Sc2SeSTe (Cm)

Sc2SeSTe was derived from Sb2Se2Te (R3m) by replacing Sb by Sc, then replacing 50% of the Se by S in an ordered pattern.

How was it computed?
Our DFT code relaxed the cell in r2SCAN+rVV10, with our DFT code's soft PAW datasets, plane waves to 500 eV, Gaussian smearing of 0.1 eV. That geometry also served for the hybrid HSE06 (VASP). A copy was also relaxed with rVV10 (our DFT code).

Computing times, on virtual CPUs of a shared AMD EPYC server
Method | k-points | One run
r2SCAN+rVV10 (our DFT code) | 8×5×8 | 3.3 min on 2 CPUs
r2SCAN+rVV10 (VASP) | 8×5×8 | not given
rVV10 (our DFT code) | 8×5×8 | 3.3 min on 1 CPU
r2SCAN+rVV10 (VASP, second run) | 8×5×8 | not given
TM (VASP) | 8×5×8 | not given
r2SCAN0 (our DFT code) | 4×3×4 | 4.4 min on 2 CPUs
HSE06 (VASP) | 4×3×4 | not given
RPA@r2SCAN (VASP) | n/a | not given
One run is the wall time to compute the 10-atom cell from scratch, at fixed geometry with those k-points, plus any analysis of its bands, orbitals and charges, which differs between methods. The RPA's time for a cell covers about twenty starts of its program, on the primitive cell and several k-meshes, which count as one run.

Spin-orbit coupling is left out of the properties listed below, though the crystal holds Te. The formation energy's elemental references include the S8 molecule.

Where are the atoms?
The crystal is monoclinic (Cm). Its primitive cell in extended XYZ format, in Å:
10
Lattice="-3.8698 0 0 0 -6.7034 0.0051 1.9349 1.1098 9.5485" pbc="T T T"
Se 0 -4.475 1.755
Se 0 -0.005 4.809
S -1.935 -1.118 1.765
S -1.935 -3.34 4.611
Sc 0 -0.044 0.113
Sc -1.935 -3.316 0.081
Sc -1.935 -5.574 3.491
Sc 0 -2.239 3.468
Te -1.935 -1.13 7.936
Te 0 -4.483 7.992

What does the calculation predict?
Property | r2SCAN+rVV10 | HSE06 | rVV10
Band gap (eV) | 0.48 | 0.88 | 0.25
Formation energy (eV/atom) | −1.819 | n/a | −1.579
Volume per atom (Å³) | 24.77 | n/a | 25.23
Harmonic-mean hole mass (m_e) | 0.51 | n/a | n/a

In r2SCAN+rVV10 the gap is nearly direct in this ordered cell; the valence edge is mainly Te p and Sc d; the conduction edge is mainly Sc d. r2SCAN0 typically makes a semiconductor's gap 0.7 eV too wide. The hybrid r2SCAN0 in our DFT code disagrees on the band gap, giving 1.69 eV.

What is known of its stability?
Its r2SCAN+rVV10 energy of mixing from Sc2Se2Te and Sc2S2Te in the R3m structure is +7 meV/atom. The RPA's numerical error is about 5 meV per atom in a crystal with a clear gap and 15 in one without, or at times three times that, so it doesn't resolve smaller differences. In RPA@r2SCAN (VASP), at the r2SCAN+rVV10 geometry, this crystal's formation energy from the elements is −1.760 eV/atom, and its energy of mixing from Sc2Se2Te and Sc2S2Te in the R3m structure is 5.5 meV/atom.